Relaxed structures: VCr2CoRh4

Hydrostatic pressure was applied to VCr2CoRh4. The atoms and the lattice relaxed at each pressure.

VCr2CoRh4 (I4/mmm), at 1.5 GPa, spin-polarized, relaxed in PBEsol (VASP) (doubtful):
{"group": "I4/mmm", "cell": {"a": 5.27, "c": 7.185}, "sites": [["Co", "2b", 0, 0, 0.5], ["Cr", "4c", 0, 0.5, 0], ["Rh", "8f", 0.25, 0.25, 0.25], ["V", "2a", 0, 0, 0]]}

VCr2CoRh4 (I4/mmm), at 3 GPa, spin-polarized, relaxed in PBEsol (VASP) (doubtful):
{"group": "I4/mmm", "cell": {"a": 5.259, "c": 7.173}, "sites": [["Co", "2b", 0, 0, 0.5], ["Cr", "4c", 0, 0.5, 0], ["Rh", "8f", 0.25, 0.25, 0.25], ["V", "2a", 0, 0, 0]]}

VCr2CoRh4 (I4/mmm), at 6 GPa, spin-polarized, relaxed in PBEsol (VASP) (doubtful):
{"group": "I4/mmm", "cell": {"a": 5.239, "c": 7.148}, "sites": [["Co", "2b", 0, 0, 0.5], ["Cr", "4c", 0, 0.5, 0], ["Rh", "8f", 0.25, 0.25, 0.25], ["V", "2a", 0, 0, 0]]}
